Relaxed structures: Mg2Zn2S3Se

Biaxial strain was applied to Mg2Zn2S3Se in the (10-10) plane. Positive strain is tensile. Indices refer to the conventional cell of the ordered crystal (P3m1). The atoms and the rest of the lattice relaxed, so that the only stress is the imposed one.

Mg2Zn2S3Se (P3m1), +0.8% biaxial strain in the (10-10) plane, relaxed in PBEsol (Quantum ESPRESSO):
{"group": "Cm", "cell": {"a": 6.741, "b": 3.953, "c": 13.056, "beta": 90.02}, "sites": [["Mg", "2a", 0.335, 0, 0.2347], ["Mg", "2a", 0.4984, 0.5, 0.5135], ["S", "2a", 0.0004, 0, 0.8124], ["S", "2a", 0.1628, 0.5, 0.5789], ["S", "2a", 0.337, 0, 0.0463], ["Se", "2a", 0.4992, 0.5, 0.3164], ["Zn", "2a", 0.0019, 0, 0.9907], ["Zn", "2a", 0.1654, 0.5, 0.7572]]}

Mg2Zn2S3Se (P3m1), +1.6% biaxial strain in the (10-10) plane, relaxed in PBEsol (Quantum ESPRESSO):
{"group": "Cm", "cell": {"a": 6.695, "b": 3.984, "c": 13.16, "beta": 90.09}, "sites": [["Mg", "2a", 0.0038, 0, 0.4868], ["Mg", "2a", 0.1628, 0.5, 0.7655], ["S", "2a", 0.1592, 0.5, 0.9535], ["S", "2a", 0.3417, 0, 0.4207], ["S", "2a", 0.4994, 0.5, 0.1873], ["Se", "2a", 0.001, 0, 0.6834], ["Zn", "2a", 0.3361, 0, 0.2431], ["Zn", "2a", 0.496, 0.5, 0.0098]]}

Mg2Zn2S3Se (P3m1), +2.4% biaxial strain in the (10-10) plane, relaxed in PBEsol (Quantum ESPRESSO):
{"group": "Cm", "cell": {"a": 6.645, "b": 4.016, "c": 13.263, "beta": 90.12}, "sites": [["Mg", "2a", 0.3389, 0, 0.2344], ["Mg", "2a", 0.4946, 0.5, 0.5131], ["S", "2a", 0.001, 0, 0.8129], ["S", "2a", 0.1544, 0.5, 0.5797], ["S", "2a", 0.3443, 0, 0.0468], ["Se", "2a", 0.4983, 0.5, 0.3169], ["Zn", "2a", 0.0059, 0, 0.9897], ["Zn", "2a", 0.1626, 0.5, 0.7564]]}

Mg2Zn2S3Se (P3m1), +2.4% biaxial strain in the (10-10) plane, other dimensions held, relaxed in PBEsol (Quantum ESPRESSO):
{"group": "Cm", "cell": {"a": 6.793, "b": 4.016, "c": 13.263, "beta": 90.0}, "sites": [["Mg", "2a", 0.336, 0, 0.235], ["Mg", "2a", 0.4977, 0.5, 0.5137], ["S", "2a", 0.0004, 0, 0.8126], ["S", "2a", 0.1609, 0.5, 0.5792], ["S", "2a", 0.3383, 0, 0.0464], ["Se", "2a", 0.4989, 0.5, 0.3162], ["Zn", "2a", 0.0028, 0, 0.9902], ["Zn", "2a", 0.1649, 0.5, 0.7567]]}
